Relaxed structures: Ag2ZnO4

In Ag2ZnO4, every Ag atom was replaced by Cu or Au. Each began in the structure of Ag2ZnO4, and the atoms and the lattice relaxed within its symmetry.

Cu2ZnO4 (I41/a), relaxed in r2SCAN (VASP):
{"group": "I4_1/a", "origin": 2, "cell": {"a": 5.348, "c": 9.5}, "sites": [["Cu", "8c", 0, 0, 0], ["O", "16f", 0.1653, 0.4526, 0.832], ["Zn", "4b", 0, 0.25, 0.625]]}

Cu2ZnO4 (I41/a), relaxed in PBEsol (GPAW):
{"group": "I4_1/a", "origin": 2, "cell": {"a": 5.34, "c": 9.496}, "sites": [["Cu", "8c", 0, 0, 0], ["O", "16f", 0.1661, 0.4492, 0.8313], ["Zn", "4b", 0, 0.25, 0.625]]}

Au2ZnO4 (I41/a), relaxed in PBEsol (GPAW):
{"group": "I4_1/a", "origin": 2, "cell": {"a": 5.669, "c": 10.462}, "sites": [["Au", "8c", 0, 0, 0], ["O", "16f", 0.1875, 0.0563, 0.4108], ["Zn", "4b", 0, 0.25, 0.625]]}

Cu2ZnO4 (I41/a), held on the lattice of Ag2ZnO4, relaxed in r2SCAN (VASP):
{"group": "I4_1/a", "origin": 2, "cell": {"a": 5.589, "c": 10.37}, "sites": [["Cu", "8c", 0, 0, 0], ["O", "16f", 0.1982, 0.4753, 0.8512], ["Zn", "4b", 0, 0.25, 0.625]]}

Cu2ZnO4 (I41/a), held on the lattice of Ag2ZnO4, relaxed in PBEsol (GPAW):
{"group": "I4_1/a", "origin": 2, "cell": {"a": 5.572, "c": 10.289}, "sites": [["Cu", "8c", 0, 0, 0], ["O", "16f", 0.1961, 0.4704, 0.8489], ["Zn", "4b", 0, 0.25, 0.625]]}
